Relaxed structures: W3MoS8

In W3MoS8, one W atom in 6 (site 2 of 3) was replaced by Fe or Nb. All runs used one cell of 24 atoms, in which the atoms and the lattice relaxed.

Fe substituting for W (site 2 of 3) in W3MoS8 (Pmm2), 1 in 6, spin-polarized, relaxed in r2SCAN+D3(BJ) (VASP):
{"group": "Amm2", "cell": {"a": 12.304, "b": 6.344, "c": 10.991}, "sites": [["Fe", "2a", 0, 0, 0.4163], ["Mo", "2b", 0.5, 0, 0.0839], ["Mo", "2b", 0.5, 0, 0.5839], ["S", "4c", 0.1236, 0, 0.5808], ["S", "4c", 0.1262, 0, 0.0833], ["S", "4c", 0.3736, 0, 0.9165], ["S", "4c", 0.3737, 0, 0.4165], ["S", "8f", 0.1235, 0.2461, 0.3346], ["S", "8f", 0.3734, 0.2499, 0.667], ["W", "2a", 0, 0, 0.9164], ["W", "4d", 0, 0.2496, 0.6667], ["W", "4e", 0.5, 0.25, 0.3328]]}

Fe substituting for W (site 2 of 3) in W3MoS8 (Pmm2), 1 in 6, spin-polarized, relaxed in PBE+D3(BJ) (VASP):
{"group": "Amm2", "cell": {"a": 12.048, "b": 6.305, "c": 10.921}, "sites": [["Fe", "2a", 0, 0, 0.4167], ["Mo", "2b", 0.5, 0, 0.0838], ["Mo", "2b", 0.5, 0, 0.5838], ["S", "4c", 0.1261, 0, 0.5786], ["S", "4c", 0.1309, 0, 0.0833], ["S", "4c", 0.3697, 0, 0.9166], ["S", "4c", 0.3699, 0, 0.4167], ["S", "8f", 0.126, 0.2429, 0.3356], ["S", "8f", 0.3697, 0.2498, 0.6668], ["W", "2a", 0, 0, 0.9174], ["W", "4d", 0, 0.2488, 0.1662], ["W", "4e", 0.5, 0.25, 0.3329]]}

Nb substituting for W (site 2 of 3) in W3MoS8 (Pmm2), 1 in 6, relaxed in r2SCAN+D3(BJ) (VASP):
{"group": "Amm2", "cell": {"a": 12.206, "b": 6.393, "c": 11.074}, "sites": [["Mo", "2b", 0.5, 0, 0.0839], ["Mo", "2b", 0.5, 0, 0.5839], ["Nb", "2a", 0, 0, 0.4167], ["S", "4c", 0.1256, 0, 0.0833], ["S", "4c", 0.1276, 0, 0.5859], ["S", "4c", 0.3734, 0, 0.9164], ["S", "4c", 0.3735, 0, 0.4164], ["S", "8f", 0.1276, 0.2462, 0.8321], ["S", "8f", 0.3732, 0.25, 0.667], ["W", "2a", 0, 0, 0.9158], ["W", "4d", 0, 0.2488, 0.6671], ["W", "4e", 0.5, 0.25, 0.8328]]}

Nb substituting for W (site 2 of 3) in W3MoS8 (Pmm2), 1 in 6, relaxed in PBE+D3(BJ) (VASP):
{"group": "Amm2", "cell": {"a": 11.961, "b": 6.356, "c": 11.009}, "sites": [["Mo", "2b", 0.5, 0, 0.0838], ["Mo", "2b", 0.5, 0, 0.5838], ["Nb", "2a", 0, 0, 0.4166], ["S", "4c", 0.1294, 0, 0.0833], ["S", "4c", 0.1313, 0, 0.5856], ["S", "4c", 0.3697, 0, 0.9166], ["S", "4c", 0.3698, 0, 0.4167], ["S", "8f", 0.1313, 0.2465, 0.8321], ["S", "8f", 0.3697, 0.2499, 0.6668], ["W", "2a", 0, 0, 0.9158], ["W", "4d", 0, 0.2488, 0.667], ["W", "4e", 0.5, 0.25, 0.8329]]}
